Relaxed structures: SnSi6Ge7

One point defect at a time was put into SnSi6Ge7: Si vacancy (site 1 of 2); Sn-on-Si antisite (site 1 of 2). The perfect cell has 28 atoms. Its lattice was held, and the atoms relaxed.

SnSi6Ge7 (R3), relaxed in LDA (CP2K):
{"group": "R3", "cell": {"a": 10.385, "c": 9.616}, "sites": [["Ge", "3a", 0, 0, 0.5903], ["Ge", "9b", 0.0461, 0.2387, 0.2714], ["Ge", "9b", 0.1323, 0.7196, 0.6152], ["Si", "9b", 0.0458, 0.2371, 0.5193], ["Si", "9b", 0.1413, 0.7124, 0.8614], ["Sn", "3a", 0, 0, 0.8576]]}

A neutral Si vacancy (site 1 of 2) in SnSi6Ge7 (R3), 28-atom cell, relaxed in PBEsol (GPAW):
27
Lattice="5.2637 3.039 -6.4993 -5.2637 3.039 -6.4993 0 6.078 6.4993" pbc="T T T"
Sn 0.02 6.199 -11.693
Ge 0.021 6.092 -9.026
Si -0.788 3.911 -8.338
Si 2.287 6.47 -8.29
Ge -0.778 3.924 -5.896
Ge -1.493 7.827 -5.881
Ge 2.261 6.465 -5.827
Si -2.331 5.662 -5.192
Si 0.778 8.259 -5.151
Si 1.459 4.264 -5.008
Ge 0.793 8.364 -2.751
Ge -2.417 5.625 -2.743
Ge -1.294 1.816 -2.554
Ge 4.481 6.924 -2.634
Ge -3.099 9.789 -2.639
Ge 1.546 3.713 -2.526
Sn 0.083 5.929 -1.912
Si -3.769 7.485 -1.906
Si 3.035 8.76 -1.916
Si 3.707 4.738 -1.813
Ge 0.763 2.426 0.166
Ge -3.645 7.323 0.511
Ge 2.858 8.647 0.491
Ge -0.019 6.097 0.725
Si -0.739 3.904 1.415
Si 2.253 6.511 1.436
Si -1.478 7.854 1.488

A neutral Si vacancy (site 1 of 2) in SnSi6Ge7 (R3), 28-atom cell, relaxed in LDA (CP2K):
27
Lattice="5.1924 2.9978 -6.4109 -5.1924 2.9978 -6.4109 0 5.9957 6.4109" pbc="T T T"
Sn 0.013 6.089 -11.527
Ge 0.021 6.004 -8.901
Si -0.779 3.855 -8.225
Si 2.254 6.383 -8.185
Si -1.519 7.677 -8.203
Ge -0.767 3.864 -5.818
Ge 2.228 6.383 -5.759
Ge -1.471 7.726 -5.806
Si -2.287 5.587 -5.125
Si 0.765 8.146 -5.079
Si 1.443 4.21 -4.961
Ge -2.383 5.548 -2.709
Ge 0.78 8.25 -2.714
Ge 4.424 6.835 -2.6
Ge -3.051 9.639 -2.603
Ge -1.29 1.783 -2.516
Ge 1.538 3.732 -2.519
Sn 0.066 5.864 -1.878
Si -3.715 7.377 -1.879
Si 2.99 8.635 -1.886
Ge 0.746 2.371 0.218
Ge -3.594 7.219 0.507
Ge 2.822 8.524 0.484
Ge -0.019 6.015 0.714
Si -0.738 3.859 1.395
Si 2.22 6.422 1.418
Si -1.456 7.744 1.473

A neutral Sn-on-Si antisite (site 1 of 2) in SnSi6Ge7 (R3), 28-atom cell, relaxed in PBEsol (GPAW):
28
Lattice="5.2637 3.039 -6.4993 -5.2637 3.039 -6.4993 0 6.078 6.4993" pbc="T T T"
Sn 0 6.051 -11.589
Ge -0.038 6.074 -8.993
Si -0.727 3.903 -8.293
Si 2.209 6.491 -8.329
Si -1.465 7.86 -8.329
Ge -0.777 3.894 -5.882
Ge 2.273 6.512 -5.926
Ge -1.491 7.83 -5.924
Si 1.491 4.36 -5.175
Si 0.77 8.247 -5.162
Si -2.237 5.669 -5.126
Ge 1.663 4.402 -2.801
Ge 0.78 8.39 -2.757
Ge -1.659 1.715 -2.693
Ge -2.378 5.558 -2.744
Ge -2.874 9.424 -2.692
Ge 4.509 6.973 -2.63
Sn 0.766 2.163 -1.908
Si -3.746 7.33 -1.926
Si 2.975 8.67 -1.881
Sn -0.018 6.109 -1.83
Ge -3.65 7.276 0.464
Ge 2.859 8.644 0.514
Ge 0.776 2.328 0.664
Ge 0.012 6.081 0.775
Si 2.282 6.483 1.419
Si -1.514 7.811 1.418
Si -0.79 3.938 1.473

A neutral Sn-on-Si antisite (site 1 of 2) in SnSi6Ge7 (R3), 28-atom cell, relaxed in LDA (CP2K):
28
Lattice="5.1924 2.9978 -6.4109 -5.1924 2.9978 -6.4109 0 5.9957 6.4109" pbc="T T T"
Sn -0.003 5.972 -11.431
Ge -0.034 5.992 -8.876
Si -0.719 3.852 -8.185
Si 2.182 6.404 -8.217
Si -1.446 7.75 -8.216
Ge -0.766 3.842 -5.805
Ge 2.241 6.423 -5.845
Ge -1.471 7.723 -5.843
Si 1.471 4.299 -5.102
Si -2.208 5.591 -5.053
Si 0.759 8.135 -5.089
Ge 1.636 4.337 -2.758
Ge -1.629 1.694 -2.657
Ge -2.342 5.488 -2.701
Ge 0.77 8.272 -2.714
Ge -2.841 9.3 -2.656
Ge 4.447 6.877 -2.596
Sn 0.756 2.135 -1.877
Si -3.697 7.233 -1.895
Si 2.936 8.555 -1.856
Sn -0.015 6.024 -1.811
Ge -3.606 7.181 0.464
Ge 2.825 8.528 0.508
Ge 0.766 2.291 0.654
Ge 0.01 5.998 0.755
Si -0.777 3.884 1.449
Si 2.249 6.395 1.397
Si -1.493 7.705 1.396
